Crystal record: Zr5NiSb9 (P4/n)

The starting structure is Materials Project mp-1192450.

VASP relaxed the atoms and the lattice in PBE, with PBE PAW potentials (Ni_pv, Zr_sv, Sb), a 520 eV cutoff, Gaussian smearing of 0.1 eV and 3×3×3 k-points along the computed cell's own vectors. The spins are collinear and spin–orbit coupling is left out, so no moment has an orbital part. An atom's moment is the part within a sphere round it, so the atoms' moments needn't add up to the cell's.

Computing times, on virtual CPUs of a shared server
Method | k-points | Work | Runs | Total CPU time
PBE (VASP) | 3×3×3 | 1 cell of 30 atoms, relaxed | 3 | 2.6 h
A total includes any relaxation, mostly from another method's geometry, and further runs for band edges, spin states, other properties or references, whose cells and meshes can differ.

The PBE formation energy is against the pure elements, each relaxed by the same method, and has no fitted corrections. In a test on known compounds, such values lay typically 0.05 eV per atom from measured enthalpies, and over 0.18 in one case of ten. It doesn't show whether the crystal is stable against other compounds.

The crystal is tetragonal (P4/n). Its 30-atom cell in POSCAR format:
Zr5NiSb9
1.0
8.9126 0 0
0 8.9126 0
0 0 8.7915
Ni Zr Sb
2 10 18
Direct
0.5 0.5 0
0 0 0
0.5 0 0.2546
0 0.5 0.7454
0.2967 0.6034 0.2656
0.7033 0.3966 0.2656
0.7967 0.1034 0.7344
0.2033 0.8966 0.7344
0.3966 0.2967 0.7344
0.6034 0.7033 0.7344
0.8966 0.7967 0.2656
0.1034 0.2033 0.2656
0.7734 0.585 0.9997
0.2266 0.415 0.9997
0.2734 0.085 0.0003
0.7266 0.915 0.0003
0.415 0.7734 0.0003
0.585 0.2266 0.0003
0.915 0.2734 0.9997
0.085 0.7266 0.9997
0 0.5 0.3911
0.5 0 0.6089
0.1985 0.9019 0.3819
0.8015 0.0981 0.3819
0.6985 0.4019 0.6181
0.3015 0.5981 0.6181
0.0981 0.1985 0.6181
0.9019 0.8015 0.6181
0.5981 0.6985 0.3819
0.4019 0.3015 0.3819

Spin moments in μB, in the same order of atoms:
PBE: 0.00 0.00 0.00 0.00 0.00 0.00 0.00 0.00 0.00 0.00 0.00 0.00 0.00 0.00 0.00 0.00 0.00 0.00 0.00 0.00 0.00 0.00 0.00 0.00 0.00 0.00 0.00 0.00 0.00 0.00

Property | Method and value
Net spin moment of the 30-atom cell | PBE gives 0.00 μB
Formation energy | PBE gives −0.567 eV/atom
Volume | PBE gives 23.28 Å³ per atom

In PBE the state given has no atom with a moment of 0.1 μB or more, and no gap or one of under 0.1 eV. Its spins started with sizes of 1.5 μB on Ni. The crystal was first relaxed from a start with parallel spins, and one other pattern of signs was then tried at that geometry. That ended with much the same moments as the first. An order that wasn't tried may lie lower. The relaxation kept the symmetry of the atoms and their starting spins. Any distortions of under 0.02 Å were then averaged out.